Relaxed structures: Fe5Co2PdNi2

In Fe5Co2PdNi2 at 6 GPa, every Pd atom was replaced by Mn or Pt. Each began in the structure of Fe5Co2PdNi2, and the atoms and the lattice relaxed at 6 GPa within its symmetry.

Fe5Co2PdNi2 (P4/mmm), at 6 GPa, spin-polarized, relaxed in PBE (VASP):
{"group": "P4/mmm", "cell": {"a": 2.944, "c": 13.438}, "sites": [["Co", "2h", 0.5, 0.5, 0.2115], ["Fe", "1b", 0, 0, 0.5], ["Fe", "2g", 0, 0, 0.1181], ["Fe", "2g", 0, 0, 0.3098], ["Ni", "2h", 0.5, 0.5, 0.4055], ["Pd", "1c", 0.5, 0.5, 0]]}

Fe5Co2MnNi2 (P4/mmm), at 6 GPa, spin-polarized, relaxed in PBE (VASP):
{"group": "P4/mmm", "cell": {"a": 2.864, "c": 13.579}, "sites": [["Co", "2h", 0.5, 0.5, 0.2027], ["Fe", "1b", 0, 0, 0.5], ["Fe", "2g", 0, 0, 0.1], ["Fe", "2g", 0, 0, 0.3013], ["Mn", "1c", 0.5, 0.5, 0], ["Ni", "2h", 0.5, 0.5, 0.4017]]}

Fe5Co2PtNi2 (P4/mmm), at 6 GPa, spin-polarized, relaxed in PBE (VASP):
{"group": "P4/mmm", "cell": {"a": 2.947, "c": 13.441}, "sites": [["Co", "2h", 0.5, 0.5, 0.2123], ["Fe", "1b", 0, 0, 0.5], ["Fe", "2g", 0, 0, 0.1192], ["Fe", "2g", 0, 0, 0.3103], ["Ni", "2h", 0.5, 0.5, 0.4056], ["Pt", "1c", 0.5, 0.5, 0]]}
